Relaxed structures: TiSb

A uniaxial stress strained TiSb along [0001]. Positive strain is tensile. The atoms and the rest of the lattice relaxed, so that the only stress is the imposed one.

TiSb (P63/mmc), unstable to distortion according to a learned potential, relaxed in LDA (SIESTA):
{"group": "P6_3/mmc", "cell": {"a": 3.96, "c": 6.186}, "sites": [["Sb", "2c", "1/3", "2/3", 0.25], ["Ti", "2a", 0, 0, 0]]}

TiSb (P63/mmc), +1% uniaxial strain along [0001], relaxed in PBEsol (VASP):
{"group": "P6_3/mmc", "cell": {"a": 3.963, "c": 6.272}, "sites": [["Sb", "2c", "1/3", "2/3", 0.25], ["Ti", "2a", 0, 0, 0]]}

TiSb (P63/mmc), +1% uniaxial strain along [0001], relaxed in LDA (SIESTA):
{"group": "P6_3/mmc", "cell": {"a": 3.942, "c": 6.249}, "sites": [["Sb", "2c", "1/3", "2/3", 0.25], ["Ti", "2a", 0, 0, 0]]}

TiSb (P63/mmc), +2% uniaxial strain along [0001], relaxed in PBEsol (VASP):
{"group": "P6_3/mmc", "cell": {"a": 3.945, "c": 6.335}, "sites": [["Sb", "2c", "1/3", "2/3", 0.25], ["Ti", "2a", 0, 0, 0]]}

TiSb (P63/mmc), +2% uniaxial strain along [0001], relaxed in LDA (SIESTA):
{"group": "P6_3/mmc", "cell": {"a": 3.924, "c": 6.311}, "sites": [["Sb", "2c", "1/3", "2/3", 0.25], ["Ti", "2a", 0, 0, 0]]}

TiSb (P63/mmc), +3% uniaxial strain along [0001], relaxed in PBEsol (VASP):
{"group": "P6_3/mmc", "cell": {"a": 3.927, "c": 6.397}, "sites": [["Sb", "2c", "1/3", "2/3", 0.25], ["Ti", "2a", 0, 0, 0]]}

TiSb (P63/mmc), +3% uniaxial strain along [0001], relaxed in LDA (SIESTA):
{"group": "P6_3/mmc", "cell": {"a": 3.906, "c": 6.373}, "sites": [["Sb", "2c", "1/3", "2/3", 0.25], ["Ti", "2a", 0, 0, 0]]}

TiSb (P63/mmc), +3% uniaxial strain along [0001], other dimensions held, relaxed in PBEsol (VASP):
{"group": "P6_3/mmc", "cell": {"a": 3.981, "c": 6.397}, "sites": [["Sb", "2c", "1/3", "2/3", 0.25], ["Ti", "2a", 0, 0, 0]]}

TiSb (P63/mmc), +3% uniaxial strain along [0001], other dimensions held, relaxed in LDA (SIESTA):
{"group": "P6_3/mmc", "cell": {"a": 3.96, "c": 6.373}, "sites": [["Sb", "2c", "1/3", "2/3", 0.25], ["Ti", "2a", 0, 0, 0]]}
